Computed properties of La4Ga2O (I4/mmm)

The starting structure is a calculated one from the Alexandria database (agm001075012).

Structure relaxed by PBEsol in our DFT code. Relaxed separately: the hybrid HSE06 (our DFT code), the machine-learned potential SevenNet-0 and r2SCAN (our DFT code).

Computing times, on virtual CPUs of a shared AMD EPYC server
Method | k-points | One run
PBEsol (our DFT code) | 8×8×8 | 43 s on 1 CPU
r2SCAN (our DFT code) | 8×8×8 | 68 s on 1 CPU
HSE06 (our DFT code) | 7×7×7 | 53 s on 8 CPUs
HSE03 (our DFT code) | 7×7×7 | 44 s on 8 CPUs
SevenNet-0 | n/a | under 1 s on 1 CPU
One run is the wall time to compute the 7-atom cell from scratch, at fixed geometry with those k-points, plus any analysis of its bands, orbitals and charges, which differs between methods.

HSE06 tends to make a metal's bands too wide and its moments too large, so a GGA is often nearer to measurement. The density of states is a broadened average over interpolated bands, and can be 20% or more from the value at the Fermi level itself.

data_La4Ga2O
_symmetry_space_group_name_H-M 'I4/mmm'
_symmetry_Int_Tables_number 139
_cell_length_a 4.831
_cell_length_b 4.831
_cell_length_c 15.878
_cell_angle_alpha 90
_cell_angle_beta 90
_cell_angle_gamma 90
loop_
_atom_site_label
_atom_site_fract_x
_atom_site_fract_y
_atom_site_fract_z
O1 0 0 0
Ga1 0 0 0.3665
La1 0 0.5 0
La2 0 0 0.1754

Formation energy (eV/atom): PBEsol gives −1.101, HSE06 gives −1.187, SevenNet-0 gives −1.179, r2SCAN gives −1.235
Volume per atom (Å³): PBEsol gives 26.47, HSE06 gives 27.92, SevenNet-0 gives 27.86, r2SCAN gives 27.81
Bulk modulus (GPa): PBEsol gives 61, HSE06 gives 60, SevenNet-0 gives 62
Density of states at E_F (states/eV per atom): PBEsol gives 0.90, HSE06 gives 0.44, r2SCAN gives 0.61
Shear modulus (GPa): PBEsol gives 20, HSE06 gives 29, SevenNet-0 gives 12
Debye temperature from elasticity (K): PBEsol gives 198, HSE06 gives 240, SevenNet-0 gives 158

It has no band gap in PBEsol, and the states at the Fermi level are mainly La d. It has none in HSE06 or HSE03 either.

At 0 K, PBEsol finds an imaginary vibration in a supercell of 189 atoms, which may only come from too few k-points, though PBEsol in the program Quantum ESPRESSO finds no imaginary vibration at the zone centre.